Relaxed structures: GaAl4P5

In GaAl4P5, one P atom in 15 (next to 4 Al) was replaced by Si, Ge or Se. All runs used one cell of 30 atoms, in which the atoms and the lattice relaxed.

Si substituting for P (next to 4 Al) in GaAl4P5 (I-4), 1 in 15, relaxed in PBEsol (VASP):
{"group": "I-4", "cell": {"a": 8.685, "c": 16.371}, "sites": [["Al", "8g", 0.0981, 0.3009, 0.9993], ["Al", "8g", 0.1023, 0.2945, 0.6665], ["Al", "8g", 0.1027, 0.301, 0.3333], ["Ga", "2b", 0, 0, 0.5], ["Ga", "4e", 0, 0, 0.166], ["P", "4f", 0, 0.5, 0.0835], ["P", "8g", 0.0948, 0.8, 0.2497], ["P", "8g", 0.1003, 0.8009, 0.5826], ["P", "8g", 0.1017, 0.8014, 0.917], ["Si", "2d", 0, 0.5, 0.75]]}

Ge substituting for P (next to 4 Al) in GaAl4P5 (I-4), 1 in 15, relaxed in PBEsol (VASP):
{"group": "I-4", "cell": {"a": 8.69, "c": 16.378}, "sites": [["Al", "8g", 0.0979, 0.3011, 0.9992], ["Al", "8g", 0.1029, 0.3011, 0.3333], ["Al", "8g", 0.1031, 0.2929, 0.6661], ["Ga", "2b", 0, 0, 0.5], ["Ga", "4e", 0, 0, 0.1659], ["Ge", "2d", 0, 0.5, 0.75], ["P", "4f", 0, 0.5, 0.0835], ["P", "8g", 0.0942, 0.7999, 0.2496], ["P", "8g", 0.1004, 0.8009, 0.5826], ["P", "8g", 0.1019, 0.8016, 0.9171]]}

Se substituting for P (next to 4 Al) in GaAl4P5 (I-4), 1 in 15, relaxed in PBEsol (VASP):
{"group": "I-4", "cell": {"a": 8.631, "c": 16.49}, "sites": [["Al", "8g", 0.0989, 0.2999, 0.3336], ["Al", "8g", 0.0996, 0.3003, 0.0007], ["Al", "8g", 0.106, 0.2878, 0.6613], ["Ga", "2b", 0, 0, 0.5], ["Ga", "4e", 0, 0, 0.1669], ["P", "4f", 0, 0.5, 0.0837], ["P", "8g", 0.0983, 0.8018, 0.9169], ["P", "8g", 0.0992, 0.7997, 0.249], ["P", "8g", 0.1018, 0.8007, 0.5825], ["Se", "2d", 0, 0.5, 0.75]]}
